Monoclinic InPt2Si2 from first principles

This crystal was built from MgPt2Si2 (C2/m) by replacing Mg by In.

Method
The geometry is from r2SCAN (our DFT code, 500 eV cutoff) under symmetry constraints. Values from the hybrid HSE06 (our DFT code), PBEsol (our DFT code) and the machine-learned potential PET-OMAD-S follow a separate relaxation.

Computing times, on virtual CPUs of a shared AMD EPYC server
Method | k-points | One run
r2SCAN (our DFT code) | 10×10×9 | 1.9 min on 1 CPU
r2SCAN (VASP) | 10×10×9 | not given
PBEsol (our DFT code) | 10×10×9 | 76 s on 1 CPU
r2SCAN-L (VASP) | 10×10×9 | not given
r2SCAN+rVV10 (our DFT code) | 10×10×9 | 69 s on 1 CPU
HSE06 (our DFT code) | 8×8×7 | 56 s on 4 CPUs
PET-OMAD-S | n/a | under 1 s on 1 CPU
One run is the wall time to compute the 5-atom cell from scratch, at fixed geometry with those k-points, plus any analysis of its bands, orbitals and charges, which differs between methods.

HSE06 tends to make a metal's bands too wide and its moments too large, so a GGA is often nearer to measurement. The density of states is a broadened average over interpolated bands, and can be 20% or more from the value at the Fermi level itself.

Structure
{"space_group": "C2/m (No. 12)", "abc_angstrom": [5.635, 6.845, 4.819], "angles": [90, 112.76, 90], "sites": [["In", "2a", 0, 0, 0], ["Si", "4i", 0.6007, 0, 0.2724], ["Pt", "4h", 0, 0.2081, 0.5]]}

Stability
At 0 K, r2SCAN finds no imaginary vibration at the zone centre, though PET-OMAD-S finds a vibration that is very soft or unstable.

Properties
Property | Method and value
Formation energy (eV/atom) | r2SCAN gives −0.523, HSE06 gives −0.604, PBEsol gives −0.535, PET-OMAD-S gives −0.505
Volume per atom (Å³) | r2SCAN gives 17.14, HSE06 gives 17.00, PBEsol gives 16.92, PET-OMAD-S gives 16.95
Bulk modulus (GPa) | PBEsol gives 151, PET-OMAD-S gives 144
Density of states at E_F (states/eV per atom) | r2SCAN gives 0.23, HSE06 gives 0.19, PBEsol gives 0.24
Shear modulus (GPa) | PBEsol gives 56, PET-OMAD-S gives 49
Debye temperature from elasticity (K) | PBEsol gives 294, PET-OMAD-S gives 275
Highest phonon at Γ (cm⁻¹) | r2SCAN gives 407, HSE06 gives 420, PBEsol gives 416, PET-OMAD-S gives 409

It has no band gap in r2SCAN. It has none in HSE06 either.